Relaxed structures: Ag7Sn

In Ag7Sn, every Ag atom was replaced by Cu, Cd, Au or Hg. Each began in the structure of Ag7Sn, and the atoms and the lattice relaxed within its symmetry.

Ag7Sn (Fm-3m), relaxed in rVV10 (VASP):
{"group": "Fm-3m", "cell": {"a": 8.462}, "sites": [["Ag", "4a", 0, 0, 0], ["Ag", "24d", 0, 0.25, 0.25], ["Sn", "4b", 0, 0, 0.5]]}

Ag7Sn (Fm-3m), relaxed in GAM (VASP):
{"group": "Fm-3m", "cell": {"a": 8.564}, "sites": [["Ag", "4a", 0, 0, 0], ["Ag", "24d", 0, 0.25, 0.25], ["Sn", "4b", 0, 0, 0.5]]}

Ag7Sn (Fm-3m), relaxed in HSE12 (our DFT code):
{"group": "Fm-3m", "cell": {"a": 8.363}, "sites": [["Ag", "4a", 0, 0, 0], ["Ag", "24d", 0, 0.25, 0.25], ["Sn", "4b", 0, 0, 0.5]]}

Ag7Sn (Fm-3m), relaxed in LDA (CP2K):
{"group": "Fm-3m", "cell": {"a": 8.16}, "sites": [["Ag", "4a", 0, 0, 0], ["Ag", "24d", 0, 0.25, 0.25], ["Sn", "4b", 0, 0, 0.5]]}

Cu7Sn (Fm-3m), relaxed in rVV10 (VASP):
{"group": "Fm-3m", "cell": {"a": 7.573}, "sites": [["Cu", "4a", 0, 0, 0], ["Cu", "24d", 0, 0.25, 0.25], ["Sn", "4b", 0, 0, 0.5]]}

Cu7Sn (Fm-3m), relaxed in r2SCAN+SOC (our DFT code):
{"group": "Fm-3m", "cell": {"a": 7.42}, "sites": [["Cu", "4a", 0, 0, 0], ["Cu", "24d", 0, 0.25, 0.25], ["Sn", "4b", 0, 0, 0.5]]}

Cu7Sn (Fm-3m), relaxed in HSE06 (our DFT code):
{"group": "Fm-3m", "cell": {"a": 7.514}, "sites": [["Cu", "4a", 0, 0, 0], ["Cu", "24d", 0, 0.25, 0.25], ["Sn", "4b", 0, 0, 0.5]]}

Cu7Sn (Fm-3m), relaxed in HSE12 (our DFT code):
{"group": "Fm-3m", "cell": {"a": 7.514}, "sites": [["Cu", "4a", 0, 0, 0], ["Cu", "24d", 0, 0.25, 0.25], ["Sn", "4b", 0, 0, 0.5]]}

Cd7Sn (Fm-3m), relaxed in PBEsol (our DFT code):
{"group": "Fm-3m", "cell": {"a": 8.865}, "sites": [["Cd", "4a", 0, 0, 0], ["Cd", "24d", 0, 0.25, 0.25], ["Sn", "4b", 0, 0, 0.5]]}

Cd7Sn (Fm-3m), relaxed in rVV10 (VASP):
{"group": "Fm-3m", "cell": {"a": 9.174}, "sites": [["Cd", "4a", 0, 0, 0], ["Cd", "24d", 0, 0.25, 0.25], ["Sn", "4b", 0, 0, 0.5]]}

Cd7Sn (Fm-3m), relaxed in r2SCAN+SOC (our DFT code):
{"group": "Fm-3m", "cell": {"a": 8.955}, "sites": [["Cd", "4a", 0, 0, 0], ["Cd", "24d", 0, 0.25, 0.25], ["Sn", "4b", 0, 0, 0.5]]}

Cd7Sn (Fm-3m), relaxed in HSE06 (our DFT code):
{"group": "Fm-3m", "cell": {"a": 9.045}, "sites": [["Cd", "4a", 0, 0, 0], ["Cd", "24d", 0, 0.25, 0.25], ["Sn", "4b", 0, 0, 0.5]]}

Cd7Sn (Fm-3m), relaxed in HSE12 (our DFT code):
{"group": "Fm-3m", "cell": {"a": 9.029}, "sites": [["Cd", "4a", 0, 0, 0], ["Cd", "24d", 0, 0.25, 0.25], ["Sn", "4b", 0, 0, 0.5]]}

Au7Sn (Fm-3m), relaxed in rVV10 (VASP):
{"group": "Fm-3m", "cell": {"a": 8.534}, "sites": [["Au", "4a", 0, 0, 0], ["Au", "24d", 0, 0.25, 0.25], ["Sn", "4b", 0, 0, 0.5]]}

Au7Sn (Fm-3m), relaxed in r2SCAN+SOC (our DFT code):
{"group": "Fm-3m", "cell": {"a": 8.321}, "sites": [["Au", "4a", 0, 0, 0], ["Au", "24d", 0, 0.25, 0.25], ["Sn", "4b", 0, 0, 0.5]]}

Au7Sn (Fm-3m), relaxed in HSE12 (our DFT code):
{"group": "Fm-3m", "cell": {"a": 8.347}, "sites": [["Au", "4a", 0, 0, 0], ["Au", "24d", 0, 0.25, 0.25], ["Sn", "4b", 0, 0, 0.5]]}

Hg7Sn (Fm-3m), unstable to distortion according to a learned potential, relaxed in r2SCAN (our DFT code):
{"group": "Fm-3m", "cell": {"a": 9.361}, "sites": [["Hg", "4a", 0, 0, 0], ["Hg", "24d", 0, 0.25, 0.25], ["Sn", "4b", 0, 0, 0.5]]}

Hg7Sn (Fm-3m), unstable to distortion according to a learned potential, relaxed in PBEsol (our DFT code):
{"group": "Fm-3m", "cell": {"a": 9.109}, "sites": [["Hg", "4a", 0, 0, 0], ["Hg", "24d", 0, 0.25, 0.25], ["Sn", "4b", 0, 0, 0.5]]}

Hg7Sn (Fm-3m), unstable to distortion according to a learned potential, relaxed in rVV10 (VASP):
{"group": "Fm-3m", "cell": {"a": 9.592}, "sites": [["Hg", "4a", 0, 0, 0], ["Hg", "24d", 0, 0.25, 0.25], ["Sn", "4b", 0, 0, 0.5]]}

Hg7Sn (Fm-3m), unstable to distortion according to a learned potential, relaxed in GAM (VASP):
{"group": "Fm-3m", "cell": {"a": 10.243}, "sites": [["Hg", "4a", 0, 0, 0], ["Hg", "24d", 0, 0.25, 0.25], ["Sn", "4b", 0, 0, 0.5]]}

Hg7Sn (Fm-3m), unstable to distortion according to a learned potential, relaxed in r2SCAN+SOC (our DFT code):
{"group": "Fm-3m", "cell": {"a": 9.267}, "sites": [["Hg", "4a", 0, 0, 0], ["Hg", "24d", 0, 0.25, 0.25], ["Sn", "4b", 0, 0, 0.5]]}

Hg7Sn (Fm-3m), unstable to distortion according to a learned potential, relaxed in HSE06 (our DFT code):
{"group": "Fm-3m", "cell": {"a": 9.344}, "sites": [["Hg", "4a", 0, 0, 0], ["Hg", "24d", 0, 0.25, 0.25], ["Sn", "4b", 0, 0, 0.5]]}

Hg7Sn (Fm-3m), unstable to distortion according to a learned potential, relaxed in HSE12 (our DFT code):
{"group": "Fm-3m", "cell": {"a": 9.308}, "sites": [["Hg", "4a", 0, 0, 0], ["Hg", "24d", 0, 0.25, 0.25], ["Sn", "4b", 0, 0, 0.5]]}

Hg7Sn (Fm-3m), unstable to distortion according to a learned potential, relaxed in LDA (CP2K):
{"group": "Fm-3m", "cell": {"a": 8.992}, "sites": [["Hg", "4a", 0, 0, 0], ["Hg", "24d", 0, 0.25, 0.25], ["Sn", "4b", 0, 0, 0.5]]}

Cd7Sn (Fm-3m), held on the lattice of Ag7Sn, relaxed in r2SCAN (our DFT code):
{"group": "Fm-3m", "cell": {"a": 8.317}, "sites": [["Cd", "4a", 0, 0, 0], ["Cd", "24d", 0, 0.25, 0.25], ["Sn", "4b", 0, 0, 0.5]]}

Cd7Sn (Fm-3m), held on the lattice of Ag7Sn, relaxed in PBEsol (our DFT code):
{"group": "Fm-3m", "cell": {"a": 8.219}, "sites": [["Cd", "4a", 0, 0, 0], ["Cd", "24d", 0, 0.25, 0.25], ["Sn", "4b", 0, 0, 0.5]]}

Cd7Sn (Fm-3m), held on the lattice of Ag7Sn, relaxed in rVV10 (VASP):
{"group": "Fm-3m", "cell": {"a": 8.462}, "sites": [["Cd", "4a", 0, 0, 0], ["Cd", "24d", 0, 0.25, 0.25], ["Sn", "4b", 0, 0, 0.5]]}

Cd7Sn (Fm-3m), held on the lattice of Ag7Sn, relaxed in r2SCAN+SOC (our DFT code):
{"group": "Fm-3m", "cell": {"a": 8.314}, "sites": [["Cd", "4a", 0, 0, 0], ["Cd", "24d", 0, 0.25, 0.25], ["Sn", "4b", 0, 0, 0.5]]}

Cd7Sn (Fm-3m), held on the lattice of Ag7Sn, relaxed in HSE06 (our DFT code):
{"group": "Fm-3m", "cell": {"a": 8.367}, "sites": [["Cd", "4a", 0, 0, 0], ["Cd", "24d", 0, 0.25, 0.25], ["Sn", "4b", 0, 0, 0.5]]}

Cd7Sn (Fm-3m), held on the lattice of Ag7Sn, relaxed in HSE12 (our DFT code):
{"group": "Fm-3m", "cell": {"a": 8.362}, "sites": [["Cd", "4a", 0, 0, 0], ["Cd", "24d", 0, 0.25, 0.25], ["Sn", "4b", 0, 0, 0.5]]}
